Relaxed structures: GeBiSbTe4

One point defect at a time was put into GeBiSbTe4: Te-on-Ge antisite; Sb vacancy; Bi-on-Sb antisite. The perfect cell has 28 atoms. Its lattice was held, and the atoms relaxed.

A neutral Te-on-Ge antisite in GeBiSbTe4 (R3m), 28-atom cell, relaxed in rVV10:
{"group": "R3m", "cell": {"a": 8.783, "c": 42.012}, "sites": [["Bi", "3a", 0, 0, 0.9961], ["Bi", "9b", 0.0006, 0.5003, 0.9989], ["Ge", "9b", 0.0047, 0.5023, 0.5724], ["Sb", "3a", 0, 0, 0.4287], ["Sb", "9b", 0.0032, 0.5016, 0.429], ["Te", "3a", 0, 0, 0.1339], ["Te", "3a", 0, 0, 0.2891], ["Te", "3a", 0, 0, 0.5487], ["Te", "3a", 0, 0, 0.7135], ["Te", "3a", 0, 0, 0.8702], ["Te", "9b", 0.0003, 0.5001, 0.7135], ["Te", "9b", 0.0044, 0.5022, 0.288], ["Te", "9b", 0.0496, 0.5248, 0.8685], ["Te", "9b", 0.1667, 0.3334, 0.4696]]}

A neutral Sb vacancy in GeBiSbTe4 (R3m), 28-atom cell, relaxed in rVV10:
{"group": "R3m", "cell": {"a": 8.783, "c": 42.012}, "sites": [["Bi", "3a", 0, 0, 0.0045], ["Bi", "9b", 0.1668, 0.3337, 0.3306], ["Ge", "3a", 0, 0, 0.5729], ["Ge", "9b", 0.0021, 0.501, 0.5661], ["Sb", "9b", 0.0084, 0.5042, 0.4321], ["Te", "3a", 0, 0, 0.1374], ["Te", "3a", 0, 0, 0.2859], ["Te", "3a", 0, 0, 0.713], ["Te", "3a", 0, 0, 0.8639], ["Te", "9b", 0.006, 0.503, 0.1357], ["Te", "9b", 0.167, 0.3339, 0.2012], ["Te", "9b", 0.168, 0.336, 0.6196], ["Te", "9b", 0.1699, 0.3397, 0.0458]]}

A neutral Bi-on-Sb antisite in GeBiSbTe4 (R3m), 28-atom cell, relaxed in rVV10:
{"group": "R3m", "cell": {"a": 8.783, "c": 42.012}, "sites": [["Bi", "3a", 0, 0, 0.4279], ["Bi", "3a", 0, 0, 0.9953], ["Bi", "9b", 0.0004, 0.5002, 0.9979], ["Ge", "3a", 0, 0, 0.5675], ["Ge", "9b", 0.1671, 0.3342, 0.9018], ["Sb", "9b", 0.0017, 0.5008, 0.43], ["Te", "3a", 0, 0, 0.1366], ["Te", "3a", 0, 0, 0.2877], ["Te", "3a", 0, 0, 0.7134], ["Te", "3a", 0, 0, 0.869], ["Te", "9b", 0.0003, 0.5002, 0.8679], ["Te", "9b", 0.0025, 0.5013, 0.2871], ["Te", "9b", 0.0036, 0.5018, 0.7126], ["Te", "9b", 0.1693, 0.3385, 0.4702]]}
